Relaxed structures: PtAu4Ag

One point defect at a time was put into PtAu4Ag: Au-on-Ag antisite; Pt vacancy. The perfect cell has 36 atoms. Its lattice was held, and the atoms relaxed.

PtAu4Ag (Cmmm), relaxed in r2SCAN:
{"group": "Cmmm", "cell": {"a": 4.17, "b": 11.94, "c": 4.109}, "sites": [["Ag", "2c", 0, 0.5, 0.5], ["Au", "4i", 0, 0.3345, 0], ["Au", "4j", 0, 0.1632, 0.5], ["Pt", "2a", 0, 0, 0]]}

PtAu4Ag (Cmmm), relaxed in PBEsol:
{"group": "Cmmm", "cell": {"a": 4.123, "b": 11.849, "c": 4.067}, "sites": [["Ag", "2c", 0, 0.5, 0.5], ["Au", "4i", 0, 0.3346, 0], ["Au", "4j", 0, 0.1639, 0.5], ["Pt", "2a", 0, 0, 0]]}

A neutral Au-on-Ag antisite in PtAu4Ag (Cmmm), 36-atom cell, relaxed in r2SCAN:
{"group": "Cmmm", "cell": {"a": 11.94, "b": 12.509, "c": 8.219}, "sites": [["Ag", "2b", 0, 0.5, 0], ["Ag", "4i", 0, 0.1672, 0], ["Ag", "4j", 0, 0.1667, 0.5], ["Au", "2c", 0, 0.5, 0.5], ["Au", "4g", 0.1639, 0, 0], ["Au", "4h", 0.162, 0, 0.5], ["Au", "8o", 0.1664, 0.5, 0.2498], ["Au", "8p", 0.1629, 0.3333, 0], ["Au", "8q", 0.1645, 0.3327, 0.5], ["Au", "16r", 0.1651, 0.1667, 0.2496], ["Pt", "4k", 0, 0, 0.2486], ["Pt", "8n", 0, 0.3338, 0.251]]}

A neutral Au-on-Ag antisite in PtAu4Ag (Cmmm), 36-atom cell, relaxed in PBEsol:
{"group": "Cmmm", "cell": {"a": 11.849, "b": 12.37, "c": 8.133}, "sites": [["Ag", "2b", 0, 0.5, 0], ["Ag", "4i", 0, 0.1672, 0], ["Ag", "4j", 0, 0.1667, 0.5], ["Au", "2c", 0, 0.5, 0.5], ["Au", "4g", 0.1643, 0, 0], ["Au", "4h", 0.1629, 0, 0.5], ["Au", "8o", 0.1663, 0.5, 0.2497], ["Au", "8p", 0.1637, 0.3333, 0], ["Au", "8q", 0.165, 0.3329, 0.5], ["Au", "16r", 0.1651, 0.1667, 0.2496], ["Pt", "4k", 0, 0, 0.2489], ["Pt", "8n", 0, 0.3338, 0.2508]]}

A neutral Pt vacancy in PtAu4Ag (Cmmm), 36-atom cell, relaxed in r2SCAN:
{"group": "Cmmm", "cell": {"a": 11.94, "b": 12.509, "c": 8.219}, "sites": [["Ag", "4l", 0, 0.5, 0.2463], ["Ag", "8n", 0, 0.1636, 0.2478], ["Au", "4g", 0.1669, 0.5, 0], ["Au", "4h", 0.1624, 0.5, 0.5], ["Au", "8o", 0.1631, 0, 0.2477], ["Au", "8p", 0.1642, 0.1635, 0], ["Au", "8q", 0.1657, 0.1656, 0.5], ["Au", "16r", 0.163, 0.3321, 0.2499], ["Pt", "2d", 0, 0, 0.5], ["Pt", "4i", 0, 0.3295, 0], ["Pt", "4j", 0, 0.333, 0.5]]}

A neutral Pt vacancy in PtAu4Ag (Cmmm), 36-atom cell, relaxed in PBEsol:
{"group": "Cmmm", "cell": {"a": 11.849, "b": 12.37, "c": 8.133}, "sites": [["Ag", "4l", 0, 0.5, 0.2473], ["Ag", "8n", 0, 0.1644, 0.2483], ["Au", "4g", 0.1666, 0.5, 0], ["Au", "4h", 0.1634, 0.5, 0.5], ["Au", "8o", 0.1628, 0, 0.247], ["Au", "8p", 0.1637, 0.164, 0], ["Au", "8q", 0.1656, 0.1657, 0.5], ["Au", "16r", 0.164, 0.3325, 0.2497], ["Pt", "2d", 0, 0, 0.5], ["Pt", "4i", 0, 0.3304, 0], ["Pt", "4j", 0, 0.3332, 0.5]]}
